Relaxed structures: HfPdSi

The amount of As in HfPdSi was varied, by putting it in place of one Si atom in cells of 24 and 12 atoms. In each cell the atoms and the lattice relaxed.

As substituting for Si in HfPdSi (Pnma), 12.5% As, relaxed in PBEsol (VASP):
24
Lattice="-6.5194 3.8682 0.0159 6.5194 3.8682 -0.0159 0.0185 -3.8682 -7.5294" pbc="T T T"
Pd -0.928 -0.977 -7.058
Pd -0.928 2.911 -7.058
Si 1.591 -0.979 -6.613
Si 1.591 2.913 -6.613
Hf -3.055 0.967 -6.186
Hf 3.456 0.967 -6.184
Hf 0.187 0.967 -5.112
Hf 0.202 4.835 -5.134
Si -1.663 -0.979 -4.696
Si -1.663 2.913 -4.696
Pd -4.17 2.939 -4.259
Pd 2.35 2.863 -4.275
Pd -2.271 0.967 -3.324
Pd 4.222 0.967 -3.305
Si 1.705 0.967 -2.828
As 1.661 4.835 -2.804
Hf -0.192 -0.936 -2.398
Hf -0.192 2.87 -2.398
Hf 3.08 2.911 -1.361
Hf -3.439 2.891 -1.345
Si -1.575 0.967 -0.928
Si -1.573 4.835 -0.93
Pd 0.93 0.967 -0.461
Pd 0.897 4.835 -0.388

As substituting for Si in HfPdSi (Pnma), 25% As, relaxed in PBEsol (VASP):
12
Lattice="0 -3.8749 0 -6.5295 0 0.0388 0.0452 0 -7.5504" pbc="T T T"
Pd -0.924 -0.969 -7.066
Si -4.911 -0.969 -6.611
Hf -3.038 -2.906 -6.195
Hf -6.312 -2.906 -5.105
Si -1.636 -0.969 -4.706
Pd -4.144 -0.969 -4.294
Pd -2.232 -2.906 -3.323
As -4.84 -2.906 -2.774
Hf -0.208 -0.969 -2.385
Hf -3.447 -0.969 -1.335
Si -1.577 -2.906 -0.924
Pd -5.636 -2.906 -0.351
